Relaxed structures: Fe6CoNi

One point defect at a time was put into Fe6CoNi: Fe vacancy (next to 1 Co, 4 Fe and 3 Ni); Co-on-Fe antisite (next to 8 Fe); Ni-on-Fe antisite (next to 3 Co, 4 Fe and 1 Ni). The perfect cell has 32 atoms. Its lattice was held, and the atoms relaxed.

Fe6CoNi (R-3m), spin-polarized, relaxed in r2SCAN:
{"group": "R-3m", "cell": {"a": 4.02, "c": 19.716}, "sites": [["Co", "3a", 0, 0, 0], ["Fe", "6c", 0, 0, 0.124], ["Fe", "6c", 0, 0, 0.249], ["Fe", "6c", 0, 0, 0.374], ["Ni", "3b", 0, 0, 0.5]]}

Fe6CoNi (R-3m), spin-polarized, relaxed in PBEsol:
{"group": "R-3m", "cell": {"a": 3.971, "c": 19.447}, "sites": [["Co", "3a", 0, 0, 0], ["Fe", "6c", 0, 0, 0.124], ["Fe", "6c", 0, 0, 0.2492], ["Fe", "6c", 0, 0, 0.3742], ["Ni", "3b", 0, 0, 0.5]]}

Fe6CoNi (R-3m), spin-polarized, relaxed in r2SCAN+rVV10:
{"group": "R-3m", "cell": {"a": 4.007, "c": 19.649}, "sites": [["Co", "3a", 0, 0, 0], ["Fe", "6c", 0, 0, 0.124], ["Fe", "6c", 0, 0, 0.249], ["Fe", "6c", 0, 0, 0.374], ["Ni", "3b", 0, 0, 0.5]]}

A neutral Fe vacancy (next to 1 Co, 4 Fe and 3 Ni) in Fe6CoNi (R-3m), 32-atom cell, spin-polarized, relaxed in r2SCAN:
{"group": "R3m", "cell": {"a": 8.04, "c": 19.716}, "sites": [["Co", "3a", 0, 0, 0.0009], ["Co", "9b", 0.1686, 0.3372, 0.3328], ["Fe", "3a", 0, 0, 0.1239], ["Fe", "3a", 0, 0, 0.2494], ["Fe", "3a", 0, 0, 0.3741], ["Fe", "3a", 0, 0, 0.626], ["Fe", "3a", 0, 0, 0.7569], ["Fe", "9b", 0.0001, 0.5, 0.1236], ["Fe", "9b", 0.0007, 0.5003, 0.374], ["Fe", "9b", 0.1671, 0.3341, 0.2095], ["Fe", "9b", 0.1672, 0.3343, 0.084], ["Fe", "9b", 0.1672, 0.3345, 0.9598], ["Fe", "9b", 0.1773, 0.3546, 0.5802], ["Ni", "3a", 0, 0, 0.5014], ["Ni", "9b", 0.1681, 0.3363, 0.8331]]}

A neutral Fe vacancy (next to 1 Co, 4 Fe and 3 Ni) in Fe6CoNi (R-3m), 32-atom cell, spin-polarized, relaxed in PBEsol:
{"group": "R3m", "cell": {"a": 7.943, "c": 19.447}, "sites": [["Co", "3a", 0, 0, 0.5002], ["Co", "9b", 0.1673, 0.3345, 0.8332], ["Fe", "3a", 0, 0, 0.1255], ["Fe", "3a", 0, 0, 0.2545], ["Fe", "3a", 0, 0, 0.6245], ["Fe", "3a", 0, 0, 0.7493], ["Fe", "3a", 0, 0, 0.8736], ["Fe", "9b", 0.0001, 0.5001, 0.6241], ["Fe", "9b", 0.0009, 0.5005, 0.1259], ["Fe", "9b", 0.0013, 0.5007, 0.874], ["Fe", "9b", 0.167, 0.3339, 0.5839], ["Fe", "9b", 0.1672, 0.3345, 0.7097], ["Fe", "9b", 0.1719, 0.3439, 0.0814], ["Ni", "3a", 0, 0, 0.9995], ["Ni", "9b", 0.0025, 0.5012, 0.0001]]}

A neutral Fe vacancy (next to 1 Co, 4 Fe and 3 Ni) in Fe6CoNi (R-3m), 32-atom cell, spin-polarized, relaxed in r2SCAN+rVV10:
{"group": "R3m", "cell": {"a": 8.014, "c": 19.649}, "sites": [["Co", "3a", 0, 0, 0.9992], ["Co", "9b", 0.0037, 0.5019, 0.0005], ["Fe", "3a", 0, 0, 0.2432], ["Fe", "3a", 0, 0, 0.374], ["Fe", "3a", 0, 0, 0.6259], ["Fe", "3a", 0, 0, 0.7507], ["Fe", "3a", 0, 0, 0.8761], ["Fe", "9b", 0.0001, 0.5, 0.8763], ["Fe", "9b", 0.0009, 0.5004, 0.1238], ["Fe", "9b", 0.0009, 0.5005, 0.2493], ["Fe", "9b", 0.0012, 0.5006, 0.3736], ["Fe", "9b", 0.0214, 0.5107, 0.7531], ["Fe", "9b", 0.167, 0.3341, 0.9593], ["Ni", "3a", 0, 0, 0.4986], ["Ni", "9b", 0.0028, 0.5014, 0.5002]]}

A neutral Co-on-Fe antisite (next to 8 Fe) in Fe6CoNi (R-3m), 32-atom cell, spin-polarized, relaxed in r2SCAN:
{"group": "R3m", "cell": {"a": 8.04, "c": 19.716}, "sites": [["Co", "3a", 0, 0, 0.751], ["Co", "3a", 0, 0, 0], ["Co", "9b", 0.1669, 0.3339, 0.3335], ["Fe", "3a", 0, 0, 0.124], ["Fe", "3a", 0, 0, 0.249], ["Fe", "3a", 0, 0, 0.3739], ["Fe", "3a", 0, 0, 0.6262], ["Fe", "3a", 0, 0, 0.876], ["Fe", "9b", 0.0001, 0.5, 0.2491], ["Fe", "9b", 0.0001, 0.5, 0.3739], ["Fe", "9b", 0.1667, 0.3334, 0.2094], ["Fe", "9b", 0.1667, 0.3335, 0.9594], ["Fe", "9b", 0.1668, 0.3336, 0.0843], ["Fe", "9b", 0.1669, 0.3338, 0.4572], ["Ni", "3a", 0, 0, 0.4999], ["Ni", "9b", 0.0006, 0.5003, 0.4998]]}

A neutral Co-on-Fe antisite (next to 8 Fe) in Fe6CoNi (R-3m), 32-atom cell, spin-polarized, relaxed in PBEsol:
{"group": "R3m", "cell": {"a": 7.943, "c": 19.447}, "sites": [["Co", "3a", 0, 0, 0.2509], ["Co", "3a", 0, 0, 0.5], ["Co", "9b", 0.1669, 0.3338, 0.8334], ["Fe", "3a", 0, 0, 0.1258], ["Fe", "3a", 0, 0, 0.376], ["Fe", "3a", 0, 0, 0.624], ["Fe", "3a", 0, 0, 0.7492], ["Fe", "3a", 0, 0, 0.8741], ["Fe", "9b", 0.0001, 0.5, 0.376], ["Fe", "9b", 0.0001, 0.5, 0.7493], ["Fe", "9b", 0.1667, 0.3335, 0.5841], ["Fe", "9b", 0.1668, 0.3335, 0.4591], ["Fe", "9b", 0.1668, 0.3336, 0.9573], ["Fe", "9b", 0.1668, 0.3336, 0.2075], ["Ni", "3a", 0, 0, 0.9999], ["Ni", "9b", 0.0002, 0.5001, 0.9999]]}

A neutral Co-on-Fe antisite (next to 8 Fe) in Fe6CoNi (R-3m), 32-atom cell, spin-polarized, relaxed in r2SCAN+rVV10:
{"group": "R3m", "cell": {"a": 8.014, "c": 19.649}, "sites": [["Co", "3a", 0, 0, 0.2489], ["Co", "3a", 0, 0, 0], ["Co", "9b", 0.0006, 0.5003, 0.9999], ["Fe", "3a", 0, 0, 0.124], ["Fe", "3a", 0, 0, 0.3738], ["Fe", "3a", 0, 0, 0.6261], ["Fe", "3a", 0, 0, 0.751], ["Fe", "3a", 0, 0, 0.876], ["Fe", "9b", 0, 0.5, 0.124], ["Fe", "9b", 0.0002, 0.5001, 0.374], ["Fe", "9b", 0.0002, 0.5001, 0.249], ["Fe", "9b", 0.0004, 0.5002, 0.8761], ["Fe", "9b", 0.1667, 0.3334, 0.0843], ["Fe", "9b", 0.1667, 0.3334, 0.9594], ["Ni", "3a", 0, 0, 0.5], ["Ni", "9b", 0.167, 0.3341, 0.8335]]}

A neutral Ni-on-Fe antisite (next to 3 Co, 4 Fe and 1 Ni) in Fe6CoNi (R-3m), 32-atom cell, spin-polarized, relaxed in r2SCAN:
{"group": "R3m", "cell": {"a": 8.04, "c": 19.716}, "sites": [["Co", "3a", 0, 0, 0.4997], ["Co", "9b", 0.0019, 0.501, 0.5003], ["Fe", "3a", 0, 0, 0.2499], ["Fe", "3a", 0, 0, 0.3766], ["Fe", "3a", 0, 0, 0.6241], ["Fe", "3a", 0, 0, 0.7485], ["Fe", "3a", 0, 0, 0.8739], ["Fe", "9b", 0.0011, 0.5006, 0.2509], ["Fe", "9b", 0.0012, 0.5006, 0.8737], ["Fe", "9b", 0.0033, 0.5016, 0.7495], ["Fe", "9b", 0.1667, 0.3334, 0.4594], ["Fe", "9b", 0.1672, 0.3345, 0.9573], ["Fe", "9b", 0.1679, 0.3357, 0.7095], ["Ni", "3a", 0, 0, 0.1262], ["Ni", "3a", 0, 0, 0.9985], ["Ni", "9b", 0.0009, 0.5004, 0.0002]]}

A neutral Ni-on-Fe antisite (next to 3 Co, 4 Fe and 1 Ni) in Fe6CoNi (R-3m), 32-atom cell, spin-polarized, relaxed in PBEsol:
{"group": "R3m", "cell": {"a": 7.943, "c": 19.447}, "sites": [["Co", "3a", 0, 0, 0.4997], ["Co", "9b", 0.0044, 0.5022, 0.5006], ["Fe", "3a", 0, 0, 0.2506], ["Fe", "3a", 0, 0, 0.3759], ["Fe", "3a", 0, 0, 0.6238], ["Fe", "3a", 0, 0, 0.7486], ["Fe", "3a", 0, 0, 0.8742], ["Fe", "9b", 0.0006, 0.5003, 0.1258], ["Fe", "9b", 0.0014, 0.5007, 0.2509], ["Fe", "9b", 0.0025, 0.5012, 0.8734], ["Fe", "9b", 0.1667, 0.3335, 0.0825], ["Fe", "9b", 0.1675, 0.3351, 0.9576], ["Fe", "9b", 0.1685, 0.3369, 0.7103], ["Ni", "3a", 0, 0, 0.1256], ["Ni", "3a", 0, 0, 0.9977], ["Ni", "9b", 0.1676, 0.3352, 0.3334]]}

A neutral Ni-on-Fe antisite (next to 3 Co, 4 Fe and 1 Ni) in Fe6CoNi (R-3m), 32-atom cell, spin-polarized, relaxed in r2SCAN+rVV10:
{"group": "R3m", "cell": {"a": 8.014, "c": 19.649}, "sites": [["Co", "3a", 0, 0, 0.5003], ["Co", "9b", 0.1676, 0.3351, 0.8331], ["Fe", "3a", 0, 0, 0.1261], ["Fe", "3a", 0, 0, 0.2515], ["Fe", "3a", 0, 0, 0.3759], ["Fe", "3a", 0, 0, 0.6234], ["Fe", "3a", 0, 0, 0.7501], ["Fe", "9b", 0, 0.5, 0.874], ["Fe", "9b", 0.0011, 0.5006, 0.376], ["Fe", "9b", 0.0025, 0.5012, 0.6238], ["Fe", "9b", 0.1672, 0.3344, 0.0824], ["Fe", "9b", 0.1673, 0.3345, 0.4596], ["Fe", "9b", 0.1683, 0.3365, 0.5838], ["Ni", "3a", 0, 0, 0.0014], ["Ni", "3a", 0, 0, 0.8739], ["Ni", "9b", 0.1671, 0.3341, 0.3331]]}
